Relaxed structures: Rb2MgCl2I2

Films of Rb2MgCl2I2 with (100) faces were cut to different thicknesses. Each has the bulk's composition, and bare surfaces. Indices refer to the conventional cell of the ordered crystal (I4/mmm). The in-plane lattice was held at the bulk's, and all atoms relaxed.

Rb2MgCl2I2 (I4/mmm), relaxed in HSE06:
{"group": "I4/mmm", "cell": {"a": 5.161, "c": 18.285}, "sites": [["Cl", "4c", 0, 0.5, 0], ["I", "4e", 0, 0, 0.1594], ["Mg", "2a", 0, 0, 0], ["Rb", "4e", 0, 0, 0.37]]}

Rb2MgCl2I2 (I4/mmm), relaxed in PBEsol:
{"group": "I4/mmm", "cell": {"a": 5.091, "c": 17.859}, "sites": [["Cl", "4c", 0, 0.5, 0], ["I", "4e", 0, 0, 0.1621], ["Mg", "2a", 0, 0, 0], ["Rb", "4e", 0, 0, 0.3702]]}

Rb2MgCl2I2 (I4/mmm), relaxed in r2SCAN+rVV10:
{"group": "I4/mmm", "cell": {"a": 5.089, "c": 17.837}, "sites": [["Cl", "4c", 0, 0.5, 0], ["I", "4e", 0, 0, 0.1636], ["Mg", "2a", 0, 0, 0], ["Rb", "4e", 0, 0, 0.3701]]}

The (100) surface of Rb2MgCl2I2 (I4/mmm), 5.1 Å film, relaxed in HSE06:
14
Lattice="18.2727 0 0 0 5.1637 0 0 0 15.5455" pbc="T T F"
Cl 0 0 6.205
I 6.347 2.582 6.334
I 11.926 2.582 6.334
Cl 9.136 0 6.75
Rb 2.486 2.582 6.692
Rb 15.787 2.582 6.692
Mg 9.136 2.582 6.95
Mg 0 0 8.595
Cl 0 2.582 8.796
Rb 6.65 0 8.854
Rb 11.622 0 8.854
I 2.789 0 9.212
I 15.483 0 9.212
Cl 9.136 2.582 9.341

The (100) surface of Rb2MgCl2I2 (I4/mmm), 5.1 Å film, relaxed in PBEsol:
14
Lattice="17.8592 0 0 0 5.091 0 0 0 15.5455" pbc="T T F"
Cl 0 0 6.296
I 6.138 2.546 6.303
I 11.721 2.546 6.303
Cl 8.93 0 6.632
Rb 2.407 2.546 6.763
Rb 15.453 2.546 6.763
Mg 8.93 2.546 6.856
Mg 0 0 8.69
Rb 6.523 0 8.782
Rb 11.336 0 8.782
Cl 0 2.546 8.914
I 2.791 0 9.242
I 15.068 0 9.242
Cl 8.93 2.546 9.249

The (100) surface of Rb2MgCl2I2 (I4/mmm), 5.1 Å film, relaxed in r2SCAN:
14
Lattice="18.0813 0 0 0 5.1399 0 0 0 15.5455" pbc="T T F"
Cl 0 0 6.256
I 6.237 2.57 6.305
I 11.844 2.57 6.305
Cl 9.041 0 6.695
Rb 2.45 2.57 6.698
Rb 15.631 2.57 6.698
Mg 9.041 2.57 6.892
Mg 0 0 8.653
Rb 6.59 0 8.847
Rb 11.491 0 8.847
Cl 0 2.57 8.85
I 2.803 0 9.241
I 15.278 0 9.241
Cl 9.041 2.57 9.29

The (100) surface of Rb2MgCl2I2 (I4/mmm), 5.1 Å film, relaxed in r2SCAN+rVV10:
14
Lattice="17.8417 0 0 0 5.0887 0 0 0 15.5455" pbc="T T F"
Cl 0 0 6.25
I 6.122 2.544 6.329
I 11.72 2.544 6.329
Cl 8.921 0 6.691
Rb 2.416 2.544 6.672
Rb 15.426 2.544 6.672
Mg 8.921 2.544 6.896
Mg 0 0 8.65
Rb 6.505 0 8.873
Rb 11.337 0 8.873
Cl 0 2.544 8.854
I 2.799 0 9.217
I 15.043 0 9.217
Cl 8.921 2.544 9.296

The (100) surface of Rb2MgCl2I2 (I4/mmm), 7.6 Å film, relaxed in HSE06:
21
Lattice="18.2727 0 0 0 5.1637 0 0 0 18.091" pbc="T T F"
I 6.307 2.582 6.239
I 11.965 2.582 6.239
Cl 9.136 0 6.521
Cl 0 0 6.57
Rb 2.494 2.582 6.587
Mg 9.136 2.582 6.606
Rb 15.779 2.582 6.587
Mg 0 0 9.046
I 3.005 0 9.046
Rb 6.807 0 9.046
Rb 11.466 0 9.046
I 15.268 0 9.046
Cl 0 2.582 9.046
Cl 9.136 2.582 9.046
Cl 0 0 11.521
Rb 2.494 2.582 11.504
Mg 9.136 2.582 11.485
Rb 15.779 2.582 11.504
Cl 9.136 0 11.57
I 6.307 2.582 11.852
I 11.965 2.582 11.852

The (100) surface of Rb2MgCl2I2 (I4/mmm), 7.6 Å film, relaxed in PBEsol:
21
Lattice="17.8592 0 0 0 5.091 0 0 0 18.091" pbc="T T F"
I 6.103 2.546 6.315
I 11.756 2.546 6.315
Cl 8.93 0 6.516
Cl 0 0 6.567
Rb 2.411 2.546 6.625
Mg 8.93 2.546 6.612
Rb 15.448 2.546 6.625
Mg 0 0 9.046
I 2.96 0 9.046
Rb 6.659 0 9.046
Rb 11.2 0 9.046
I 14.9 0 9.046
Cl 0 2.546 9.046
Cl 8.93 2.546 9.046
Cl 0 0 11.524
Rb 2.411 2.546 11.466
Mg 8.93 2.546 11.479
Rb 15.448 2.546 11.466
Cl 8.93 0 11.575
I 6.103 2.546 11.776
I 11.756 2.546 11.776

The (100) surface of Rb2MgCl2I2 (I4/mmm), 7.6 Å film, relaxed in r2SCAN:
21
Lattice="18.0813 0 0 0 5.1399 0 0 0 18.091" pbc="T T F"
I 6.202 2.57 6.259
I 11.88 2.57 6.259
Cl 9.041 0 6.525
Cl 0 0 6.561
Rb 2.443 2.57 6.581
Mg 9.041 2.57 6.608
Rb 15.638 2.57 6.581
Mg 0 0 9.046
I 2.997 0 9.046
Rb 6.733 0 9.046
Rb 11.349 0 9.046
I 15.084 0 9.046
Cl 0 2.57 9.046
Cl 9.041 2.57 9.046
Cl 0 0 11.53
Rb 2.443 2.57 11.51
Mg 9.041 2.57 11.483
Rb 15.638 2.57 11.51
Cl 9.041 0 11.566
I 6.202 2.57 11.832
I 11.88 2.57 11.832

The (100) surface of Rb2MgCl2I2 (I4/mmm), 7.6 Å film, relaxed in r2SCAN+rVV10:
21
Lattice="17.8417 0 0 0 5.0887 0 0 0 18.091" pbc="T T F"
I 6.083 2.544 6.298
I 11.759 2.544 6.298
Cl 8.921 0 6.516
Cl 0 0 6.557
Rb 2.396 2.544 6.584
Mg 8.921 2.544 6.611
Rb 15.446 2.544 6.584
Mg 0 0 9.046
I 2.974 0 9.046
Rb 6.638 0 9.046
Rb 11.204 0 9.046
I 14.868 0 9.046
Cl 0 2.544 9.046
Cl 8.921 2.544 9.046
Cl 0 0 11.534
Rb 2.396 2.544 11.507
Mg 8.921 2.544 11.48
Rb 15.446 2.544 11.507
Cl 8.921 0 11.575
I 6.083 2.544 11.793
I 11.759 2.544 11.793

The (100) surface of Rb2MgCl2I2 (I4/mmm), 10.2 Å film, relaxed in HSE06:
28
Lattice="18.2727 0 0 0 5.1637 0 0 0 20.6365" pbc="T T F"
I 6.351 2.582 6.189
I 11.922 2.582 6.189
Cl 0 0 6.47
Cl 9.136 0 6.598
Rb 2.451 2.582 6.62
Rb 15.821 2.582 6.62
Mg 9.136 2.582 6.694
Mg 0 0 8.928
Rb 6.73 0 8.855
Rb 11.543 0 8.855
Cl 0 2.582 8.981
I 2.964 0 9.054
I 15.308 0 9.054
Cl 9.136 2.582 9.163
Cl 0 0 11.474
I 6.172 2.582 11.583
I 12.101 2.582 11.583
Cl 9.136 0 11.656
Mg 9.136 2.582 11.708
Rb 2.407 2.582 11.782
Rb 15.866 2.582 11.782
Mg 0 0 13.942
Rb 6.685 0 14.017
Rb 11.588 0 14.017
Cl 0 2.582 14.039
Cl 9.136 2.582 14.167
I 2.785 0 14.447
I 15.487 0 14.447

The (100) surface of Rb2MgCl2I2 (I4/mmm), 10.2 Å film, relaxed in PBEsol:
28
Lattice="17.8592 0 0 0 5.091 0 0 0 20.6365" pbc="T T F"
I 6.138 2.546 6.271
I 11.721 2.546 6.271
Cl 0 0 6.499
Cl 8.93 0 6.576
Rb 2.391 2.546 6.685
Mg 8.93 2.546 6.694
Rb 15.468 2.546 6.685
Rb 6.602 0 8.881
Rb 11.258 0 8.881
Mg 0 0 8.952
Cl 0 2.546 9.02
I 2.931 0 9.094
I 14.929 0 9.094
Cl 8.93 2.546 9.152
Cl 0 0 11.484
I 5.999 2.546 11.543
I 11.86 2.546 11.543
Cl 8.93 0 11.617
Mg 8.93 2.546 11.684
Rb 2.328 2.546 11.755
Rb 15.531 2.546 11.755
Mg 0 0 13.943
Rb 6.539 0 13.951
Rb 11.32 0 13.951
Cl 0 2.546 14.06
Cl 8.93 2.546 14.138
I 2.792 0 14.366
I 15.067 0 14.366

The (100) surface of Rb2MgCl2I2 (I4/mmm), 10.2 Å film, relaxed in r2SCAN:
28
Lattice="18.0813 0 0 0 5.1399 0 0 0 20.6365" pbc="T T F"
I 6.237 2.57 6.212
I 11.845 2.57 6.212
Cl 0 0 6.484
Cl 9.041 0 6.577
Rb 2.425 2.57 6.621
Rb 15.657 2.57 6.621
Mg 9.041 2.57 6.68
Mg 0 0 8.947
Rb 6.678 0 8.881
Rb 11.403 0 8.881
Cl 0 2.57 9.009
I 2.965 0 9.072
I 15.117 0 9.072
Cl 9.041 2.57 9.145
Cl 0 0 11.491
Cl 9.041 0 11.628
I 6.076 2.57 11.564
I 12.005 2.57 11.564
Mg 9.041 2.57 11.69
Rb 2.363 2.57 11.755
Rb 15.719 2.57 11.755
Mg 0 0 13.957
Rb 6.616 0 14.015
Rb 11.465 0 14.015
Cl 0 2.57 14.06
Cl 9.041 2.57 14.152
I 2.804 0 14.424
I 15.277 0 14.424

The (100) surface of Rb2MgCl2I2 (I4/mmm), 10.2 Å film, relaxed in r2SCAN+rVV10:
28
Lattice="17.8417 0 0 0 5.0887 0 0 0 20.6365" pbc="T T F"
I 6.112 2.544 6.26
I 11.729 2.544 6.26
Cl 0 0 6.5
Cl 8.921 0 6.563
Rb 2.393 2.544 6.638
Rb 15.448 2.544 6.638
Mg 8.921 2.544 6.681
Rb 6.599 0 8.906
Rb 11.243 0 8.906
Mg 0 0 8.96
Cl 0 2.544 9.033
I 2.949 0 9.092
I 14.893 0 9.092
Cl 8.921 2.544 9.138
Cl 0 0 11.498
I 5.972 2.544 11.545
I 11.87 2.544 11.545
Cl 8.921 0 11.603
Rb 2.322 2.544 11.731
Mg 8.921 2.544 11.676
Rb 15.52 2.544 11.731
Mg 0 0 13.956
Rb 6.527 0 13.999
Rb 11.314 0 13.999
Cl 0 2.544 14.073
Cl 8.921 2.544 14.136
I 2.808 0 14.377
I 15.033 0 14.377

The (100) surface of Rb2MgCl2I2 (I4/mmm), 12.7 Å film, relaxed in HSE06:
35
Lattice="18.2727 0 0 0 5.1637 0 0 0 23.182" pbc="T T F"
I 6.33 2.582 6.175
I 11.943 2.582 6.175
Cl 0 0 6.495
Cl 9.136 0 6.532
Rb 2.47 2.582 6.577
Mg 9.136 2.582 6.629
Rb 15.802 2.582 6.577
Rb 6.763 0 8.892
Rb 11.51 0 8.892
Mg 0 0 8.967
I 2.946 0 9.022
I 15.327 0 9.022
Cl 0 2.582 9.027
Cl 9.136 2.582 9.082
Cl 0 0 11.591
Cl 9.136 0 11.591
Rb 2.396 2.582 11.591
I 6.193 2.582 11.591
Mg 9.136 2.582 11.591
I 12.08 2.582 11.591
Rb 15.877 2.582 11.591
Cl 9.136 2.582 14.1
Mg 0 0 14.215
I 2.946 0 14.16
I 15.327 0 14.16
Cl 0 2.582 14.155
Rb 6.763 0 14.29
Rb 11.51 0 14.29
Rb 2.47 2.582 16.605
Mg 9.136 2.582 16.553
Rb 15.802 2.582 16.605
Cl 0 0 16.687
Cl 9.136 0 16.65
I 6.33 2.582 17.007
I 11.943 2.582 17.007

The (100) surface of Rb2MgCl2I2 (I4/mmm), 12.7 Å film, relaxed in PBEsol:
35
Lattice="17.8592 0 0 0 5.091 0 0 0 23.182" pbc="T T F"
I 6.122 2.546 6.28
I 11.738 2.546 6.28
Cl 0 0 6.532
Cl 8.93 0 6.544
Rb 2.399 2.546 6.657
Mg 8.93 2.546 6.654
Rb 15.46 2.546 6.657
Rb 6.624 0 8.937
Rb 11.235 0 8.937
Mg 0 0 8.998
I 2.918 0 9.07
I 14.941 0 9.07
Cl 0 2.546 9.059
Cl 8.93 2.546 9.1
Cl 0 0 11.591
Cl 8.93 0 11.591
Rb 2.326 2.546 11.591
I 6.014 2.546 11.591
Mg 8.93 2.546 11.591
I 11.845 2.546 11.591
Rb 15.533 2.546 11.591
I 2.918 0 14.112
I 14.941 0 14.112
Cl 0 2.546 14.123
Cl 8.93 2.546 14.082
Mg 0 0 14.184
Rb 6.624 0 14.245
Rb 11.235 0 14.245
Rb 2.399 2.546 16.525
Mg 8.93 2.546 16.528
Rb 15.46 2.546 16.525
Cl 0 0 16.65
Cl 8.93 0 16.638
I 6.122 2.546 16.902
I 11.738 2.546 16.902

The (100) surface of Rb2MgCl2I2 (I4/mmm), 12.7 Å film, relaxed in r2SCAN:
35
Lattice="18.0813 0 0 0 5.1399 0 0 0 23.182" pbc="T T F"
I 6.221 2.57 6.207
I 11.86 2.57 6.207
Cl 0 0 6.5
Cl 9.041 0 6.536
Rb 2.433 2.57 6.58
Mg 9.041 2.57 6.635
Rb 15.649 2.57 6.58
Rb 6.697 0 8.918
Rb 11.385 0 8.918
Mg 0 0 8.976
I 2.949 0 9.038
I 15.132 0 9.038
Cl 0 2.57 9.033
Cl 9.041 2.57 9.087
Cl 0 0 11.591
Cl 9.041 0 11.591
Rb 2.353 2.57 11.591
I 6.093 2.57 11.591
Mg 9.041 2.57 11.591
I 11.988 2.57 11.591
Rb 15.728 2.57 11.591
I 2.949 0 14.144
I 15.132 0 14.144
Cl 0 2.57 14.149
Cl 9.041 2.57 14.095
Mg 0 0 14.206
Rb 6.697 0 14.264
Rb 11.385 0 14.264
Mg 9.041 2.57 16.547
Cl 9.041 0 16.646
Rb 2.433 2.57 16.602
Rb 15.649 2.57 16.602
Cl 0 0 16.682
I 6.221 2.57 16.975
I 11.86 2.57 16.975

The (100) surface of Rb2MgCl2I2 (I4/mmm), 12.7 Å film, relaxed in r2SCAN+rVV10:
35
Lattice="17.8417 0 0 0 5.0887 0 0 0 23.182" pbc="T T F"
I 6.1 2.544 6.269
I 11.742 2.544 6.269
Cl 0 0 6.522
Cl 8.921 0 6.544
Rb 2.395 2.544 6.609
Rb 15.447 2.544 6.609
Mg 8.921 2.544 6.652
Mg 0 0 8.995
Rb 6.608 0 8.95
Rb 11.233 0 8.95
I 2.937 0 9.065
I 14.904 0 9.065
Cl 0 2.544 9.055
Cl 8.921 2.544 9.099
Cl 0 0 11.591
Cl 8.921 0 11.591
Rb 2.315 2.544 11.591
I 5.985 2.544 11.591
Mg 8.921 2.544 11.591
I 11.857 2.544 11.591
Rb 15.527 2.544 11.591
I 2.937 0 14.117
I 14.904 0 14.117
Cl 0 2.544 14.127
Cl 8.921 2.544 14.083
Mg 0 0 14.187
Rb 6.608 0 14.232
Rb 11.233 0 14.232
Mg 8.921 2.544 16.53
Cl 8.921 0 16.638
Rb 2.395 2.544 16.573
Rb 15.447 2.544 16.573
Cl 0 0 16.66
I 6.1 2.544 16.913
I 11.742 2.544 16.913
